Trigonal Mg3NbSbO8 from first principles

Mg3NbSbO8 was derived from Mg3V2O8 (R-3m) by replacing V by Sb, then replacing 50% of the Sb by Nb in an ordered pattern.

r2SCAN: meta-GGA DFT (our DFT code), gave the structure
HSE06: hybrid DFT (VASP), relaxed for itself
PBEsol: plane-wave DFT (our DFT code), relaxed for itself

Computing times, on virtual CPUs of a shared AMD EPYC server
Method | k-points | One run
r2SCAN (our DFT code) | 5×5×5 | 49 s on 1 CPU
PBEsol (our DFT code) | 5×5×5 | 35 s on 1 CPU
r2SCAN+D3(BJ) (our DFT code) | 5×5×5 | 22 s on 1 CPU
OFR2 (VASP) | 5×5×5 | not given
r2SCANh (VASP) | 3×3×3 | not given
HSE06 (VASP) | 3×3×3 | not given
RPA@r2SCAN (VASP) | n/a | not given
One run is the wall time to compute the 13-atom cell from scratch, at fixed geometry with those k-points, plus any analysis of its bands, orbitals and charges, which differs between methods. Semilocal runs correct the energies, forces and stresses of r2SCANh (VASP) and HSE06 (VASP) for a coarse k-mesh, and a single run's time leaves them out. The RPA's time for a cell covers about twenty starts of its program, on the primitive cell and several k-meshes, which count as one run.

Spin-orbit coupling is left out of the properties listed below, though the crystal holds Sb. The HSE06 k-mesh is coarse, which can put its gap about 0.05 eV off.

Property | r2SCAN | HSE06 | PBEsol
Band gap (eV) | 2.72 | 3.82 | 1.99
Formation energy (eV/atom) | −2.509 | −2.400 | −2.333
Volume per atom (Å³) | 11.94 | 11.95 | 11.96
Mean static permittivity | 8.9 | n/a | 9.5
Bulk modulus (GPa) | n/a | n/a | 115
Harmonic-mean electron mass (m_e) | 0.408 | 0.400 | 0.368

In r2SCAN the gap is direct; the valence edge is mainly O p.

At 0 K, r2SCAN finds no imaginary vibration at the zone centre. The RPA's numerical error is about 5 meV per atom in a crystal with a clear gap and 15 in one without, or at times three times that, so it doesn't resolve smaller differences. In RPA@r2SCAN (VASP), at the r2SCAN geometry, this crystal's formation energy from the elements is −2.515 eV/atom, and its energy of mixing from Mg3Sb2O8 and Mg3Nb2O8 in the R-3m structure is −0.1 meV/atom.

data_Mg3NbSbO8
_symmetry_space_group_name_H-M 'R3m'
_symmetry_Int_Tables_number 160
_cell_length_a 6.115
_cell_length_b 6.115
_cell_length_c 14.38
_cell_angle_alpha 90
_cell_angle_beta 90
_cell_angle_gamma 120
loop_
_atom_site_label
_atom_site_fract_x
_atom_site_fract_y
_atom_site_fract_z
O1 0 0 0.2429
O2 0 0 0.7532
O3 0.502 0.0039 0.2459
O4 0.1722 0.3443 0.0901
Mg1 0.3318 0.1659 0.1666
Nb1 0 0 0.3767
Sb1 0 0 0.6193

Mg has 6 O at 2.07 to 2.11 Å; Nb has 4 O at 1.83 to 1.92 Å; Sb has 4 O at 1.88 to 1.93 Å.